Pt7Sn (Fm-3m)

The starting structure is a calculated one, made by putting other elements into a structure from the Materials Project or the Crystallography Open Database and relaxing it with the learned potential PET-OMat.

Our DFT code relaxed the cell in r2SCAN, with our DFT code's soft PAW datasets, plane waves to 500 eV, Gaussian smearing of 0.1 eV. A copy was also relaxed with the hybrid HSE06 (our DFT code) and PBEsol (our DFT code).

Computing times, on virtual CPUs of a shared AMD EPYC server
Method | k-points | One run
r2SCAN (our DFT code) | 9×9×9 | 33 s on 1 CPU
PBEsol (our DFT code) | 9×9×9 | 35 s on 1 CPU
r2SCAN-L (VASP) | 9×9×9 | not given
LAK (VASP) | 9×9×9 | not given
HSE06 (our DFT code) | 7×7×7 | 31 s on 8 CPUs
HSE12s (our DFT code) | 7×7×7 | 37 s on 8 CPUs
One run is the wall time to compute the 8-atom cell from scratch, at fixed geometry with those k-points, plus any analysis of its bands, orbitals and charges, which differs between methods.

The resistivity is only the part that phonons cause in a perfect, ordered crystal, by the Boltzmann equation with harmonic phonons and no thermal expansion. In tests, half of 74 compounds measured 1.1 to 2 times r2SCAN's value, or 1.2 to 2.1 times PBEsol's, in part from their defects. A quarter measured more, carbides often several times as much, and a few about a third less than was computed. Spin-orbit coupling is left out, and can matter with Pt: in tests with Ta, W, Re, Ir and Pt, leaving it out put the resistivity 4 to 36% low. HSE06 tends to make a metal's bands too wide and its moments too large, so a GGA is often nearer to measurement. The density of states is a broadened average over interpolated bands, and can be 20% or more from the value at the Fermi level itself.

The crystal is cubic, Fm-3m (No. 225), with a = 7.966 Å. Its sites are Sn 4b (0, 0, 1/2); Pt 4a (0, 0, 0), 24d (0, 1/4, 1/4).

Property | Method and value
Formation energy (eV/atom) | r2SCAN gives −0.187, HSE06 gives −0.261, PBEsol gives −0.192
Volume per atom (Å³) | r2SCAN gives 15.80, HSE06 gives 15.66, PBEsol gives 15.55
Resistivity from phonons at 300 K (mean over directions), in μΩ cm | r2SCAN gives 28.9, PBEsol gives 23.1
Bulk modulus (GPa) | HSE06 gives 248, PBEsol gives 257
Density of states at E_F (states/eV per atom) | r2SCAN gives 1.07, HSE06 gives 0.88, PBEsol gives 1.10

It has no band gap in r2SCAN, and the states at the Fermi level are mainly Pt d. It has none in HSE06 or HSE12s either.

At 0 K, r2SCAN finds no imaginary vibration in a supercell of 64 atoms.